Relaxed structures: Rh18BiP11

A second Bi atom was put on P sites at different distances from the first, in Bi-doped Rh3P2. All runs used one cell of 30 atoms, in which the atoms and the lattice relaxed.

Rh18BiP11 (C2), relaxed in PBEsol:
{"group": "C2", "cell": {"a": 9.64, "b": 12.545, "c": 7.294, "beta": 106.91}, "sites": [["Bi", "2a", 0, 0.7663, 0], ["P", "2a", 0, 0.2993, 0], ["P", "4c", 0.0864, 0.5443, 0.3407], ["P", "4c", 0.1021, 0.0367, 0.3471], ["P", "4c", 0.1444, 0.3018, 0.6648], ["P", "4c", 0.1666, 0.7891, 0.676], ["P", "4c", 0.2387, 0.0384, 0.9988], ["Rh", "2a", 0, 0.4934, 0], ["Rh", "2a", 0, 0.9831, 0], ["Rh", "2b", 0, 0.1647, 0.5], ["Rh", "2b", 0, 0.6747, 0.5], ["Rh", "4c", 0.0992, 0.3609, 0.3382], ["Rh", "4c", 0.1284, 0.9708, 0.6841], ["Rh", "4c", 0.1293, 0.8512, 0.3614], ["Rh", "4c", 0.1529, 0.4916, 0.6749], ["Rh", "4c", 0.161, 0.1688, 0.1664], ["Rh", "4c", 0.2135, 0.654, 0.2101], ["Rh", "4c", 0.2333, 0.3517, 0.9881]]}

Rh9BiP5 (P1), close pair, relaxed in PBEsol:
30
Lattice="-6.4607 3.4141 -0.0465 3.3311 3.5324 6.346 3.2675 3.5812 -6.339" pbc="T T T"
P 1.699 3.649 -4.724
P -1.554 6.835 -4.726
Rh 3.357 5.39 -3.97
Rh 0.424 5.442 -3.916
Rh -1.555 3.641 -2.515
Rh 1.699 3.371 -2.392
Rh -1.671 6.567 -2.407
Rh 1.871 7.289 -2.398
P -0.008 1.848 -1.761
P -3.288 5.073 -1.717
P 0.088 5.128 -1.665
Bi -0.013 8.783 -1.374
Bi 3.229 5.309 -1.251
Rh -3.209 3.424 -0.052
Rh 0.019 3.464 -0.038
Rh 0.102 6.656 -0.013
Rh 0.075 0.391 0.085
Rh -3.196 6.554 0.097
Rh 3.364 7.514 0.128
P -1.556 3.643 1.622
P -1.532 6.88 1.566
P 1.704 7.02 1.555
P 1.614 3.464 1.652
Rh 0.021 8.715 2.07
Rh 3.394 5.373 2.168
Rh -3.492 4.995 2.307
Rh 0.164 5.287 2.292
Rh -1.533 7.061 3.842
Rh 1.725 3.802 3.978
P 0.098 5.372 4.624

Rh9BiP5 (P1), middle pair, relaxed in PBEsol:
30
Lattice="-6.7252 3.2567 0.0186 3.4793 3.5171 6.3656 3.4522 3.3958 -6.2839" pbc="T T T"
P 1.809 3.431 -4.675
P -1.568 6.637 -4.663
Rh 3.285 5.103 -3.982
Rh 0.479 5.157 -3.828
Rh -1.736 3.225 -2.515
Rh -1.624 6.202 -2.415
Rh 1.793 3.262 -2.179
Rh 1.852 6.956 -2.135
P -3.359 4.777 -1.707
P 0.078 1.771 -1.591
P 0.297 5.156 -1.57
P 0.21 8.536 -1.414
Bi 3.774 5.133 -1.314
Rh -0.307 3.503 -0.159
Rh 0.047 0.067 0.034
Rh -3.31 3.274 0.047
Rh 0.031 6.762 0.01
Rh -2.865 6.172 0.059
Rh 3.519 7.239 0.253
Bi 1.772 3.468 1.409
P 1.733 6.828 1.571
P -1.658 3.523 1.748
P -1.543 6.819 1.74
Rh 3.673 5.327 2.312
Rh 0.002 8.43 2.319
Rh -0.085 5.147 2.379
Rh -3.495 4.79 2.58
Rh -1.701 6.764 4.044
Rh 1.912 3.824 4.118
P 0.068 5.201 4.705

Rh9BiP5 (P2), far pair, relaxed in PBEsol:
{"group": "P2", "cell": {"a": 4.92, "b": 6.331, "c": 7.22, "beta": 104.99}, "sites": [["Bi", "1d", 0.5, 0.2026, 0.5], ["P", "1b", 0, 0.7387, 0.5], ["P", "2e", 0.2002, 0.2652, 0.8331], ["P", "2e", 0.3088, 0.7474, 0.1525], ["Rh", "1b", 0, 0.374, 0.5], ["Rh", "1c", 0.5, 0.0116, 0], ["Rh", "1d", 0.5, 0.6584, 0.5], ["Rh", "2e", 0.0871, 0.9815, 0.2927], ["Rh", "2e", 0.242, 0.6274, 0.8185], ["Rh", "2e", 0.2541, 0.3859, 0.1484]]}

Rh3P2 (C2), relaxed in PBEsol:
{"group": "C2", "cell": {"a": 9.37, "b": 12.449, "c": 7.389, "beta": 108.21}, "sites": [["P", "2a", 0, 0.2945, 0], ["P", "2a", 0, 0.7946, 0], ["P", "4c", 0.0911, 0.5389, 0.3406], ["P", "4c", 0.0912, 0.0389, 0.3406], ["P", "4c", 0.1611, 0.7932, 0.6744], ["P", "4c", 0.1611, 0.2932, 0.6744], ["P", "4c", 0.25, 0.541, 0], ["Rh", "2a", 0, 0.4798, 0], ["Rh", "2a", 0, 0.9798, 0], ["Rh", "2b", 0, 0.168, 0.5], ["Rh", "2b", 0, 0.668, 0.5], ["Rh", "4c", 0.1016, 0.3526, 0.3484], ["Rh", "4c", 0.1017, 0.8526, 0.3484], ["Rh", "4c", 0.1558, 0.4833, 0.6783], ["Rh", "4c", 0.1558, 0.9833, 0.6783], ["Rh", "4c", 0.1644, 0.666, 0.1678], ["Rh", "4c", 0.1645, 0.166, 0.1678], ["Rh", "4c", 0.25, 0.3486, 0]]}
